Relaxed structures: InGa3S4

The amount of Cl in InGa3S4 was varied, by putting it in place of one S atom (site 1 of 4) in cells of 72, 32 and 8 atoms. In each cell the atoms and the lattice relaxed.

Cl substituting for S (site 1 of 4) in InGa3S4 (P3m1), 2.78% Cl, spin-polarized, relaxed in PBE+D3(BJ):
{"group": "R3m", "cell": {"a": 11.008, "c": 46.6}, "sites": [["Cl", "3a", 0, 0, 0.7138], ["Ga", "3a", 0, 0, 0.1369], ["Ga", "3a", 0, 0, 0.4701], ["Ga", "3a", 0, 0, 0.8038], ["Ga", "9b", 0.089, 0.5445, 0.3585], ["Ga", "9b", 0.1084, 0.5542, 0.3062], ["Ga", "9b", 0.1107, 0.2215, 0.0269], ["Ga", "9b", 0.1108, 0.2215, 0.9743], ["Ga", "9b", 0.1109, 0.5555, 0.0266], ["Ga", "9b", 0.111, 0.5555, 0.974], ["Ga", "18c", 0, 0.3333, 0.8035], ["In", "3a", 0, 0, 0.1932], ["In", "3a", 0, 0, 0.5265], ["In", "3a", 0, 0, 0.8601], ["In", "18c", 0, 0.3333, 0.5265], ["S", "3a", 0, 0, 0.0497], ["S", "3a", 0, 0, 0.2852], ["S", "3a", 0, 0, 0.3825], ["S", "3a", 0, 0, 0.6187], ["S", "3a", 0, 0, 0.9517], ["S", "9b", 0.2218, 0.1109, 0.7809], ["S", "9b", 0.2221, 0.111, 0.5547], ["S", "9b", 0.2221, 0.4441, 0.5548], ["S", "9b", 0.2222, 0.1111, 0.1143], ["S", "9b", 0.2222, 0.4444, 0.1142], ["S", "9b", 0.2222, 0.4444, 0.888], ["S", "18c", 0.0005, 0.3337, 0.0498], ["S", "18c", 0.0015, 0.3341, 0.9514]]}

Cl substituting for S (site 1 of 4) in InGa3S4 (P3m1), 6.25% Cl, relaxed in PBE+D3(BJ):
{"group": "P3m1", "cell": {"a": 7.344, "c": 15.548}, "sites": [["Cl", "1a", 0, 0, 0.8606], ["Ga", "1a", 0, 0, 0.589], ["Ga", "1c", "2/3", "1/3", 0.0769], ["Ga", "1c", "2/3", "1/3", 0.9183], ["Ga", "3d", 0.1693, 0.3386, 0.0797], ["Ga", "3d", 0.1888, 0.3775, 0.9244], ["Ga", "3d", 0.5003, 0.0005, 0.589], ["In", "1a", 0, 0, 0.4202], ["In", "3d", 0.5004, 0.0008, 0.4203], ["S", "1a", 0, 0, 0.1425], ["S", "1b", "1/3", "2/3", 0.3364], ["S", "1b", "1/3", "2/3", 0.6563], ["S", "3d", 0.333, 0.1665, 0.3358], ["S", "3d", 0.3332, 0.1666, 0.6569], ["S", "3d", 0.5013, 0.0026, 0.1461], ["S", "3d", 0.5014, 0.0029, 0.8477]]}

Cl substituting for S (site 1 of 4) in InGa3S4 (P3m1), 25% Cl, relaxed in PBE+D3(BJ):
8
Lattice="3.6534 0.0025 0.0035 -1.8245 3.1611 -0.0009 0.015 0.0043 15.6174" pbc="T T T"
Ga 0.03 1.827 1.152
S 1.857 2.883 2.253
S 1.867 0.792 5.17
In 1.869 2.901 6.49
Ga 1.866 2.9 9.113
S 1.863 0.791 10.174
Cl 1.859 2.88 13.239
Ga 1.829 0.751 14.785
